Relaxed structures: C

In pure C, one C atom in 48 was replaced by N, P or As. All runs used one cell of 48 atoms, in which the atoms and the lattice relaxed.

N substituting for C in C (P63/mmc), 1 in 48, relaxed in PBEsol (Quantum ESPRESSO):
{"group": "R3", "cell": {"a": 8.647, "c": 12.471}, "sites": [["C", "3a", 0, 0, 0.0212], ["C", "3a", 0, 0, 0.3546], ["C", "3a", 0, 0, 0.4784], ["C", "3a", 0, 0, 0.688], ["C", "3a", 0, 0, 0.812], ["C", "9b", 0, 0.8326, 0.9792], ["C", "9b", 0, 0.3332, 0.6454], ["C", "9b", 0, 0.5002, 0.1453], ["C", "9b", 0.0001, 0.8304, 0.1887], ["C", "9b", 0.0001, 0.3333, 0.5214], ["C", "9b", 0.0001, 0.8333, 0.3117], ["C", "9b", 0.0002, 0.4995, 0.8117], ["C", "9b", 0.0003, 0.5001, 0.3547], ["C", "9b", 0.1662, 0.3335, 0.8119], ["C", "9b", 0.1663, 0.3335, 0.0212], ["C", "9b", 0.1664, 0.6667, 0.1881], ["C", "9b", 0.1666, 0.6667, 0.5216], ["C", "9b", 0.1667, 0.3335, 0.3546], ["C", "9b", 0.1667, 0.1666, 0.6454], ["N", "3a", 0, 0, 0.1429]]}

P substituting for C in C (P63/mmc), 1 in 48, relaxed in PBEsol (Quantum ESPRESSO):
{"group": "R3", "cell": {"a": 8.725, "c": 12.604}, "sites": [["C", "3a", 0, 0, 0.0215], ["C", "3a", 0, 0, 0.1455], ["C", "3a", 0, 0, 0.3543], ["C", "3a", 0, 0, 0.4778], ["C", "3a", 0, 0, 0.6761], ["C", "9b", 0, 0.3329, 0.5218], ["C", "9b", 0.0001, 0.4999, 0.0208], ["C", "9b", 0.0001, 0.4993, 0.812], ["C", "9b", 0.0002, 0.8165, 0.8596], ["C", "9b", 0.0003, 0.8302, 0.9811], ["C", "9b", 0.0003, 0.3335, 0.6458], ["C", "9b", 0.0004, 0.8343, 0.3119], ["C", "9b", 0.001, 0.5007, 0.3555], ["C", "9b", 0.0018, 0.8364, 0.188], ["C", "9b", 0.0041, 0.5029, 0.1451], ["C", "9b", 0.1652, 0.6673, 0.3088], ["C", "9b", 0.1668, 0.3344, 0.022], ["C", "9b", 0.167, 0.165, 0.5196], ["C", "9b", 0.1685, 0.8309, 0.8129], ["P", "3a", 0, 0, 0.8103]]}

As substituting for C in C (P63/mmc), 1 in 48, relaxed in PBEsol (Quantum ESPRESSO):
{"group": "R3", "cell": {"a": 8.761, "c": 12.654}, "sites": [["As", "3a", 0, 0, 0.8104], ["C", "3a", 0, 0, 0.0214], ["C", "3a", 0, 0, 0.1453], ["C", "3a", 0, 0, 0.3542], ["C", "3a", 0, 0, 0.4773], ["C", "3a", 0, 0, 0.67], ["C", "9b", 0.0001, 0.4997, 0.0207], ["C", "9b", 0.0001, 0.4987, 0.8119], ["C", "9b", 0.0003, 0.8083, 0.8616], ["C", "9b", 0.0003, 0.333, 0.5222], ["C", "9b", 0.0003, 0.8287, 0.9817], ["C", "9b", 0.0006, 0.3337, 0.6461], ["C", "9b", 0.0006, 0.8348, 0.3118], ["C", "9b", 0.0013, 0.501, 0.356], ["C", "9b", 0.0027, 0.838, 0.1879], ["C", "9b", 0.0061, 0.5047, 0.1451], ["C", "9b", 0.1656, 0.6677, 0.3076], ["C", "9b", 0.1669, 0.3348, 0.0224], ["C", "9b", 0.1669, 0.164, 0.5188], ["C", "9b", 0.1689, 0.8291, 0.8134]]}
